Relaxed structures: HfNCl

One point defect at a time was put into HfNCl: N vacancy; Cl-on-N antisite; Cl vacancy. The perfect cell has 24 atoms. Its lattice was held, and the atoms relaxed.

HfNCl (Pmmn), relaxed in PBE+D3(BJ) (VASP):
{"group": "Pmmn", "origin": 2, "cell": {"a": 3.476, "b": 4.12, "c": 8.02}, "sites": [["Cl", "2a", 0.25, 0.25, 0.6532], ["Hf", "2b", 0.25, 0.75, 0.1088], ["N", "2a", 0.25, 0.25, 0.0435]]}

A neutral N vacancy in HfNCl (Pmmn), 24-atom cell, spin-polarized, relaxed in PBE+D3(BJ) (VASP):
{"group": "Fmm2", "cell": {"a": 8.24, "b": 13.904, "c": 16.039}, "sites": [["Cl", "4a", 0, 0, 0.3252], ["Cl", "4a", 0, 0, 0.8277], ["Cl", "8c", 0, 0.249, 0.8268], ["Cl", "16e", 0.242, 0.1263, 0.6731], ["Hf", "8b", 0.25, 0.25, 0.0532], ["Hf", "8c", 0, 0.1244, 0.9467], ["Hf", "8c", 0, 0.1251, 0.4429], ["Hf", "8d", 0.2449, 0, 0.0552], ["N", "4a", 0, 0, 0.028], ["N", "8c", 0, 0.2496, 0.02], ["N", "16e", 0.2467, 0.1215, 0.4788]]}

A neutral Cl-on-N antisite in HfNCl (Pmmn), 24-atom cell, relaxed in PBE+D3(BJ) (VASP):
{"group": "Fmm2", "cell": {"a": 8.24, "b": 13.904, "c": 16.039}, "sites": [["Cl", "4a", 0, 0, 0.3191], ["Cl", "4a", 0, 0, 0.6402], ["Cl", "4a", 0, 0, 0.8271], ["Cl", "8c", 0, 0.245, 0.8206], ["Cl", "16e", 0.2023, 0.1336, 0.1672], ["Hf", "8b", 0.25, 0.25, 0.0498], ["Hf", "8c", 0, 0.1227, 0.9436], ["Hf", "8c", 0, 0.1288, 0.4343], ["Hf", "8d", 0.2488, 0, 0.5511], ["N", "4a", 0, 0, 0.0219], ["N", "8c", 0, 0.2499, 0.5141], ["N", "16e", 0.2439, 0.1216, 0.474]]}

A neutral Cl vacancy in HfNCl (Pmmn), 24-atom cell, spin-polarized, relaxed in PBE+D3(BJ) (VASP):
{"group": "Fmm2", "cell": {"a": 8.24, "b": 13.904, "c": 16.039}, "sites": [["Cl", "4a", 0, 0, 0.7986], ["Cl", "8c", 0, 0.2455, 0.2988], ["Cl", "16e", 0.2475, 0.1239, 0.4514], ["Hf", "8b", 0.25, 0.25, 0.0697], ["Hf", "8c", 0, 0.1258, 0.6798], ["Hf", "8c", 0, 0.126, 0.1783], ["Hf", "8d", 0.2494, 0, 0.5716], ["N", "4a", 0, 0, 0.1043], ["N", "4a", 0, 0, 0.6045], ["N", "8c", 0, 0.2494, 0.1023], ["N", "16e", 0.2495, 0.1256, 0.6469]]}
